Computed properties of Pb4SbAsBr2 (I-4m2)

Pb4SbAsBr2 was modelled from Sr2SbBr (I41/amd) by replacing 50% of the Sb by As in an ordered pattern, then replacing Sr by Pb.

How was it computed?
The geometry is from r2SCAN (VASP, 520 eV cutoff) under symmetry constraints. Values from PBEsol (GPAW) and the machine-learned potential PET-OMat-S follow a separate relaxation.

Computing times, on virtual CPUs of a shared AMD EPYC server
Method | k-points | One run
r2SCAN (VASP) | 5×5×5 | not given
r2SCAN (GPAW) | 5×5×5 | 18 min on 8 CPUs
PBEsol (GPAW) | 5×5×5 | 5.4 min on 2 CPUs
LAK (VASP) | 5×5×5 | not given
PET-OMat-S | n/a | under 1 s on 1 CPU
One run is the wall time to compute the 8-atom cell from scratch, at fixed geometry with those k-points, plus any analysis of its bands, orbitals and charges, which differs between methods.

The formation energy's elemental references include the Br2 molecule.

Where are the atoms?
The crystal is tetragonal (I-4m2). Its primitive cell in JSON:
{"lattice_angstrom": [[-3.1666, 3.1666, 6.5583], [3.1666, -3.1666, 6.5583], [3.1666, 3.1666, -6.5583]], "species": ["Br", "Br", "Pb", "Pb", "Pb", "Pb", "As", "Sb"], "fractional": [[0.0, 0.0, 0.0], [0.75, 0.25, 0.5], [0.7308, 0.7308, 0.0], [0.0344, 0.5344, 0.5], [0.4656, 0.9656, 0.5], [0.2692, 0.2692, 0.0], [0.25, 0.75, 0.5], [0.5, 0.5, 0.0]]}

What is known of its stability?
At 0 K, r2SCAN finds a vibration that is very soft or unstable, though SOGGA in the program VASP finds no imaginary vibration at the zone centre.

What does the calculation predict?
Property | Method and value
Formation energy (eV/atom) | r2SCAN gives −0.459, PBEsol gives −0.340, PET-OMat-S gives −0.355
Volume per atom (Å³) | r2SCAN gives 32.88, PBEsol gives 31.19, PET-OMat-S gives 34.49
Highest TO phonon at Γ (cm⁻¹) | PBEsol gives 172, PET-OMat-S gives 168

It has no band gap in r2SCAN.